Crystal record: V3CN2 (Immm)

V3CN2 was modelled from Ti3CN2 (Immm) by replacing Ti by V.

We optimised the atoms and lattice with plane-wave r2SCAN in our DFT code, keeping the symmetry. For comparison we relaxed it with PBEsol (our DFT code).

Computing times, on virtual CPUs of a shared AMD EPYC server
Method | k-points | One run
r2SCAN (our DFT code) | 12×12×12 | 48 s on 1 CPU
PBEsol (our DFT code) | 12×12×12 | 40 s on 1 CPU
SCAN (VASP) | 12×12×12 | not given
HSE06 (our DFT code) | 10×10×10 | 45 s on 6 CPUs
HSE12s (our DFT code) | 10×10×10 | 47 s on 6 CPUs
PBEsol+DMFT (w2dynamics) | 12×12×12 | not given
One run is the wall time to compute the 6-atom cell from scratch, at fixed geometry with those k-points, plus any analysis of its bands, orbitals and charges, which differs between methods. DMFT's k-points and times are for primitive cells, which can have fewer atoms, and one run covers its bands and all the iterations of its loop.

The formation energy's elemental references include diamond-cubic C. The plasma energy is the unscreened one, from the bands' slopes on the Fermi surface, which was sampled on a fine grid of its own, and not on the k-mesh. It is not the plasmon's energy, which is shifted by transitions between bands. Among metals that have been measured, Drude fits to optical data mostly come within 10% of such values for simple and noble metals. They are up to about 40% lower for transition metals and their compounds, and lower still for strongly correlated ones. The mean over directions is a root mean square. The product ρλ of resistivity and mean free path follows from the Fermi surface alone, which was sampled on a fine grid of its own, and not on the k-mesh. It assumes one mean free path λ for all electrons, and gives neither ρ nor λ by itself. The smaller it is, the less resistivity a thin film's or wire's surfaces add. As a guide to real films it is rough: among metals that have been measured, fits to resistivity against thickness match it for some, and are larger for most, at times tenfold. The mean over directions is a harmonic one.

The crystal is orthorhombic (Immm). Its primitive cell in extended XYZ format, in Å:
6
Lattice="-2.9081 0 0 0 4.0931 0 1.454 -2.0466 -4.4016" pbc="T T T"
C 0 2.047 0
N 0 2.047 -2.922
N -1.454 0 -1.48
V 0 0 0
V -1.454 2.047 -1.377
V 0 0 -3.025

Property | Method and value
Formation energy (eV/atom) | r2SCAN gives −0.983, PBEsol gives −0.970
Volume per atom (Å³) | r2SCAN gives 8.73, PBEsol gives 8.56
Drude plasma energy (mean over directions), in eV | r2SCAN gives 5.81, PBEsol gives 6.15
Resistivity times mean free path, ρλ (mean over directions), in 10⁻¹⁶ Ω m² | r2SCAN gives 6.11, PBEsol gives 5.82

It has no band gap in r2SCAN, and the states at the Fermi level are mainly V d. It has none in HSE06 or HSE12s either. Dynamical mean-field theory (PBEsol+DMFT in w2dynamics; U = 5.8 eV and J = 0.64 eV on V d; a static U of 6 eV on N p) describes the paramagnet at 600 K. Such results depend on U and J, and some true Mott insulators stay metals. The paramagnet is a Fermi liquid. It has a mass enhancement of 1.4 and no large unscreened d moment.

At 0 K, PBEsol finds an imaginary vibration in a supercell of 750 atoms, which may only come from too few k-points.